In4SbP3 (P-43m)

In4SbP3 was modelled from InP (F-43m) by replacing 25% of the P by Sb in an ordered pattern.

How was it computed?
We optimised the atoms and lattice with plane-wave PBEsol in VASP, keeping the symmetry. We then ran the hybrid HSE06 (PySCF) on the result. For comparison we relaxed it with the machine-learned potential PET-MAD-S 1.6.

Computing times, on virtual CPUs of a shared server
Method | k-points | One run
PBEsol (VASP) | 4×4×4 | not given
HSE06 (PySCF) | 2×2×2 | 17 min on 1 CPU
PET-MAD-S 1.6 | n/a | under 1 s on 1 CPU
One run is the wall time to compute the 8-atom cell from scratch, at fixed geometry with those k-points, plus any analysis of its bands, orbitals and charges, which differs between methods.

The formation energy's elemental references include orthorhombic P. The hardness isn't simulated, but is estimated as 0.151 times the shear modulus, by Teter's empirical rule. In tests on known covalent crystals, that was typically within 20% of the measured hardness, and at times 50% off. It leaves out the hardening of real samples by alloying, dopants and other defects.

What does the calculation predict?
Property | PBEsol | HSE06 | PET-MAD-S 1.6
Band gap (eV) | 0.00 | 0.56 | n/a
Formation energy (eV/atom) | −0.129 | n/a | −0.294
Volume per atom (Å³) | 27.57 | n/a | 27.83
Bulk modulus (GPa) | 58 | n/a | 59
Vickers hardness estimate (GPa) | n/a | n/a | 4.0

It has no band gap in PBEsol.

What has been measured?
The measured band gap is 0.834 eV at 10 K (quoted by Talwar et al., 2023; on samples of about this composition whose sites are disordered), while HSE06 gives 0.56 eV.

What is known of its stability?
At 0 K, local-orbital LDA in the program SIESTA finds no imaginary vibration at the zone centre. Its PBEsol energy of mixing from InP and InSb in the F-43m structure is +41 meV/atom.

Where are the atoms?
Cubic, P-43m (No. 215), with a = 6.042 Å
Sb 1b (1/2, 1/2, 1/2)
P 3d (0, 0, 1/2)
In 4e (0.238, 0.238, 0.762)